Crystal record: SrHgSi (P63/mmc)

This crystal was modelled from BaZnSi (P63/mmc) by replacing Ba by Sr, then replacing Zn by Hg.

How was it computed?
Our DFT code relaxed the cell in r2SCAN, with our DFT code's soft PAW datasets, plane waves to 500 eV, Gaussian smearing of 0.1 eV. A copy was also relaxed with the hybrid HSE06 (our DFT code), PBEsol (our DFT code) and the machine-learned potential PET-OMat-S.

Computing times, on virtual CPUs of a shared AMD EPYC server
Method | k-points | One run
r2SCAN (our DFT code) | 11×11×5 | 51 s on 1 CPU
r2SCAN (GPAW) | 11×11×5 | not given
PBEsol (our DFT code) | 11×11×5 | 34 s on 1 CPU
SCAN (GPAW) | 11×11×5 | not given
HSE12s (our DFT code) | 10×10×5 | 40 s on 8 CPUs
HSE06 (our DFT code) | 10×10×5 | 46 s on 8 CPUs
PET-OMat-S | n/a | under 1 s on 1 CPU
One run is the wall time to compute the 6-atom cell from scratch, at fixed geometry with those k-points, plus any analysis of its bands, orbitals and charges, which differs between methods.

Where are the atoms?
The crystal is hexagonal, P63/mmc (No. 194), with a = 4.489 Å, c = 9.015 Å. Its sites are Si 2d (2/3, 1/3, 1/4); Hg 2c (1/3, 2/3, 1/4); Sr 2a (0, 0, 0).

What does the calculation predict?
Property | r2SCAN | HSE06 | PBEsol | PET-OMat-S
Formation energy (eV/atom) | −0.491 | −0.440 | −0.481 | −0.358
Volume per atom (Å³) | 26.22 | 26.30 | 25.42 | 26.81
Bulk modulus (GPa) | n/a | 50 | 52 | 41
Shear modulus (GPa) | n/a | 36 | 34 | 24
Debye temperature from elasticity (K) | n/a | 256 | 248 | 213
Highest TO phonon at Γ (cm⁻¹) | 260 | 261 | 267 | 254

It has no band gap in r2SCAN. It has none in HSE12s or HSE06 either.

What is known of its stability?
At 0 K, r2SCAN finds no imaginary vibration at the zone centre, though PET-OMat-S finds it unstable, with imaginary vibration at the zone centre (down to 26i cm⁻¹).